Computed properties of Au2BiSe (R-3m)

Au2BiSe was derived from Au2SbSe (R-3m) by replacing Sb by P, then replacing P by Bi.

We optimised the atoms and lattice with plane-wave PBEsol in our DFT code, keeping the symmetry. For comparison we relaxed it with the hybrid HSE06 (our DFT code), the machine-learned potential PET-OMAD-S and r2SCAN (VASP).

Computing times, on virtual CPUs of a shared AMD EPYC server
Method | k-points | One run
PBEsol (our DFT code) | 11×11×11 | 33 s on 1 CPU
r2SCAN (VASP) | 11×11×11 | not given
HISS (our DFT code) | 9×9×9 | 36 s on 8 CPUs
HSE06 (our DFT code) | 9×9×9 | 30 s on 8 CPUs
RPA@r2SCAN (VASP) | n/a | not given
PET-OMAD-S | n/a | under 1 s on 1 CPU
One run is the wall time to compute the 4-atom cell from scratch, at fixed geometry with those k-points, plus any analysis of its bands, orbitals and charges, which differs between methods. The RPA's time for a cell covers about twenty starts of its program, on the primitive cell and several k-meshes, which count as one run.

A machine-learned potential finds that this structure, once disturbed, distorts and gains at least 50 meV per atom. HSE06 tends to make a metal's bands too wide and its moments too large, so a GGA is often nearer to measurement. The density of states is a broadened average over interpolated bands, and can be 20% or more from the value at the Fermi level itself.

The crystal is trigonal (R-3m). Its primitive cell in extended XYZ format, in Å:
4
Lattice="-4.0246 0 0 2.0123 -3.4854 0 2.0123 1.1618 6.3467" pbc="T T T"
Se 2.012 -1.162 3.173
Bi 0 0 0
Au 0 0 4.616
Au 0 -2.324 1.73

Formation energy (eV/atom): PBEsol gives 0.006, HSE06 gives 0.056, PET-OMAD-S gives 0.010, r2SCAN gives 0.003
Volume per atom (Å³): PBEsol gives 22.26, HSE06 gives 22.81, PET-OMAD-S gives 22.37, r2SCAN gives 22.93
Bulk modulus (GPa): PBEsol gives 96, PET-OMAD-S gives 90
Density of states at E_F (states/eV per atom): PBEsol gives 0.43, HSE06 gives 0.37, r2SCAN gives 0.42
Shear modulus (GPa): PBEsol gives 20, PET-OMAD-S gives 18
Debye temperature from elasticity (K): PBEsol gives 149, PET-OMAD-S gives 144

It has no band gap in PBEsol. It has none in HISS or HSE06 either.

At 0 K, PBEsol finds no imaginary vibration at the zone centre, though HSE06 finds it unstable, with imaginary vibration at the zone centre (down to 37i cm⁻¹). The RPA's numerical error is about 5 meV per atom in a crystal with a clear gap and 15 in one without, or at times three times that, so it doesn't resolve smaller differences. In RPA@r2SCAN (VASP), at the PBEsol geometry and so with some strain energy, this crystal's formation energy from the elements is 0.062 eV/atom.